Relaxed structures: RuB2

In RuB2, every Ru atom was replaced by Fe, Co or Ni. Each began in the structure of RuB2, and the atoms and the lattice relaxed within its symmetry.

RuB2 (P63/mmc), relaxed in rVV10 (VASP):
{"group": "P6_3/mmc", "cell": {"a": 2.929, "c": 7.335}, "sites": [["B", "4f", "1/3", "2/3", 0.5502], ["Ru", "2c", "1/3", "2/3", 0.25]]}

RuB2 (P63/mmc), relaxed in OFR2 (VASP):
{"group": "P6_3/mmc", "cell": {"a": 2.912, "c": 7.247}, "sites": [["B", "4f", "1/3", "2/3", 0.5534], ["Ru", "2c", "1/3", "2/3", 0.25]]}

RuB2 (P63/mmc), relaxed in HSEsol (our DFT code):
{"group": "P6_3/mmc", "cell": {"a": 2.891, "c": 7.151}, "sites": [["B", "4f", "1/3", "2/3", 0.5555], ["Ru", "2c", "1/3", "2/3", 0.25]]}

RuB2 (P63/mmc), relaxed in optB88-vdW (SIESTA):
{"group": "P6_3/mmc", "cell": {"a": 2.94, "c": 7.332}, "sites": [["B", "4f", "1/3", "2/3", 0.5524], ["Ru", "2c", "1/3", "2/3", 0.25]]}

FeB2 (P63/mmc), relaxed in r2SCAN (our DFT code):
{"group": "P6_3/mmc", "cell": {"a": 2.791, "c": 6.677}, "sites": [["B", "4f", "1/3", "2/3", 0.5577], ["Fe", "2c", "1/3", "2/3", 0.25]]}

FeB2 (P63/mmc), relaxed in PBEsol (our DFT code):
{"group": "P6_3/mmc", "cell": {"a": 2.779, "c": 6.678}, "sites": [["B", "4f", "1/3", "2/3", 0.558], ["Fe", "2c", "1/3", "2/3", 0.25]]}

FeB2 (P63/mmc), relaxed in rVV10 (VASP):
{"group": "P6_3/mmc", "cell": {"a": 2.813, "c": 6.757}, "sites": [["B", "4f", "1/3", "2/3", 0.5555], ["Fe", "2c", "1/3", "2/3", 0.25]]}

FeB2 (P63/mmc), relaxed in OFR2 (VASP):
{"group": "P6_3/mmc", "cell": {"a": 2.797, "c": 6.686}, "sites": [["B", "4f", "1/3", "2/3", 0.5582], ["Fe", "2c", "1/3", "2/3", 0.25]]}

FeB2 (P63/mmc), relaxed in r2SCAN+SOC (our DFT code):
{"group": "P6_3/mmc", "cell": {"a": 2.791, "c": 6.677}, "sites": [["B", "4f", "1/3", "2/3", 0.5577], ["Fe", "2c", "1/3", "2/3", 0.25]]}

FeB2 (P63/mmc), relaxed in HSE06 (our DFT code):
{"group": "P6_3/mmc", "cell": {"a": 2.763, "c": 6.648}, "sites": [["B", "4f", "1/3", "2/3", 0.5612], ["Fe", "2c", "1/3", "2/3", 0.25]]}

FeB2 (P63/mmc), relaxed in HSEsol (our DFT code):
{"group": "P6_3/mmc", "cell": {"a": 2.748, "c": 6.616}, "sites": [["B", "4f", "1/3", "2/3", 0.5619], ["Fe", "2c", "1/3", "2/3", 0.25]]}

CoB2 (P63/mmc), relaxed in r2SCAN (our DFT code):
{"group": "P6_3/mmc", "cell": {"a": 2.851, "c": 6.517}, "sites": [["B", "4f", "1/3", "2/3", 0.5596], ["Co", "2c", "1/3", "2/3", 0.25]]}

CoB2 (P63/mmc), relaxed in PBEsol (our DFT code):
{"group": "P6_3/mmc", "cell": {"a": 2.838, "c": 6.514}, "sites": [["B", "4f", "1/3", "2/3", 0.5605], ["Co", "2c", "1/3", "2/3", 0.25]]}

CoB2 (P63/mmc), relaxed in rVV10 (VASP):
{"group": "P6_3/mmc", "cell": {"a": 2.866, "c": 6.616}, "sites": [["B", "4f", "1/3", "2/3", 0.5571], ["Co", "2c", "1/3", "2/3", 0.25]]}

CoB2 (P63/mmc), relaxed in OFR2 (VASP):
{"group": "P6_3/mmc", "cell": {"a": 2.853, "c": 6.524}, "sites": [["B", "4f", "1/3", "2/3", 0.5604], ["Co", "2c", "1/3", "2/3", 0.25]]}

CoB2 (P63/mmc), relaxed in r2SCAN+SOC (our DFT code):
{"group": "P6_3/mmc", "cell": {"a": 2.851, "c": 6.517}, "sites": [["B", "4f", "1/3", "2/3", 0.5596], ["Co", "2c", "1/3", "2/3", 0.25]]}

CoB2 (P63/mmc), relaxed in HSE06 (our DFT code):
{"group": "P6_3/mmc", "cell": {"a": 2.83, "c": 6.488}, "sites": [["B", "4f", "1/3", "2/3", 0.561], ["Co", "2c", "1/3", "2/3", 0.25]]}

CoB2 (P63/mmc), relaxed in HSEsol (our DFT code):
{"group": "P6_3/mmc", "cell": {"a": 2.816, "c": 6.448}, "sites": [["B", "4f", "1/3", "2/3", 0.562], ["Co", "2c", "1/3", "2/3", 0.25]]}

NiB2 (P63/mmc), relaxed in r2SCAN (our DFT code):
{"group": "P6_3/mmc", "cell": {"a": 2.91, "c": 6.512}, "sites": [["B", "4f", "1/3", "2/3", 0.5551], ["Ni", "2c", "1/3", "2/3", 0.25]]}

NiB2 (P63/mmc), relaxed in PBEsol (our DFT code):
{"group": "P6_3/mmc", "cell": {"a": 2.898, "c": 6.496}, "sites": [["B", "4f", "1/3", "2/3", 0.5564], ["Ni", "2c", "1/3", "2/3", 0.25]]}

NiB2 (P63/mmc), relaxed in rVV10 (VASP):
{"group": "P6_3/mmc", "cell": {"a": 2.915, "c": 6.662}, "sites": [["B", "4f", "1/3", "2/3", 0.5508], ["Ni", "2c", "1/3", "2/3", 0.25]]}

NiB2 (P63/mmc), relaxed in OFR2 (VASP):
{"group": "P6_3/mmc", "cell": {"a": 2.914, "c": 6.504}, "sites": [["B", "4f", "1/3", "2/3", 0.5564], ["Ni", "2c", "1/3", "2/3", 0.25]]}

NiB2 (P63/mmc), relaxed in r2SCAN+SOC (our DFT code):
{"group": "P6_3/mmc", "cell": {"a": 2.91, "c": 6.512}, "sites": [["B", "4f", "1/3", "2/3", 0.5551], ["Ni", "2c", "1/3", "2/3", 0.25]]}

NiB2 (P63/mmc), relaxed in HSE06 (our DFT code):
{"group": "P6_3/mmc", "cell": {"a": 2.896, "c": 6.507}, "sites": [["B", "4f", "1/3", "2/3", 0.5565], ["Ni", "2c", "1/3", "2/3", 0.25]]}

NiB2 (P63/mmc), relaxed in HSEsol (our DFT code):
{"group": "P6_3/mmc", "cell": {"a": 2.886, "c": 6.445}, "sites": [["B", "4f", "1/3", "2/3", 0.5582], ["Ni", "2c", "1/3", "2/3", 0.25]]}

NiB2 (P63/mmc), relaxed in optB88-vdW (SIESTA):
{"group": "P6_3/mmc", "cell": {"a": 2.938, "c": 6.597}, "sites": [["B", "4f", "1/3", "2/3", 0.555], ["Ni", "2c", "1/3", "2/3", 0.25]]}

CoB2 (P63/mmc), held on the lattice of RuB2, relaxed in r2SCAN (our DFT code):
{"group": "P6_3/mmc", "cell": {"a": 2.911, "c": 7.246}, "sites": [["B", "4f", "1/3", "2/3", 0.5512], ["Co", "2c", "1/3", "2/3", 0.25]]}

CoB2 (P63/mmc), held on the lattice of RuB2, relaxed in PBEsol (our DFT code):
{"group": "P6_3/mmc", "cell": {"a": 2.896, "c": 7.233}, "sites": [["B", "4f", "1/3", "2/3", 0.5535], ["Co", "2c", "1/3", "2/3", 0.25]]}

CoB2 (P63/mmc), held on the lattice of RuB2, relaxed in rVV10 (VASP):
{"group": "P6_3/mmc", "cell": {"a": 2.929, "c": 7.335}, "sites": [["B", "4f", "1/3", "2/3", 0.5478], ["Co", "2c", "1/3", "2/3", 0.25]]}

CoB2 (P63/mmc), held on the lattice of RuB2, relaxed in OFR2 (VASP):
{"group": "P6_3/mmc", "cell": {"a": 2.912, "c": 7.247}, "sites": [["B", "4f", "1/3", "2/3", 0.5531], ["Co", "2c", "1/3", "2/3", 0.25]]}

CoB2 (P63/mmc), held on the lattice of RuB2, relaxed in r2SCAN+SOC (our DFT code):
{"group": "P6_3/mmc", "cell": {"a": 2.912, "c": 7.246}, "sites": [["B", "4f", "1/3", "2/3", 0.5513], ["Co", "2c", "1/3", "2/3", 0.25]]}

CoB2 (P63/mmc), held on the lattice of RuB2, relaxed in HSE06 (our DFT code):
{"group": "P6_3/mmc", "cell": {"a": 2.904, "c": 7.176}, "sites": [["B", "4f", "1/3", "2/3", 0.5545], ["Co", "2c", "1/3", "2/3", 0.25]]}

CoB2 (P63/mmc), held on the lattice of RuB2, relaxed in HSEsol (our DFT code):
{"group": "P6_3/mmc", "cell": {"a": 2.891, "c": 7.15}, "sites": [["B", "4f", "1/3", "2/3", 0.5566], ["Co", "2c", "1/3", "2/3", 0.25]]}
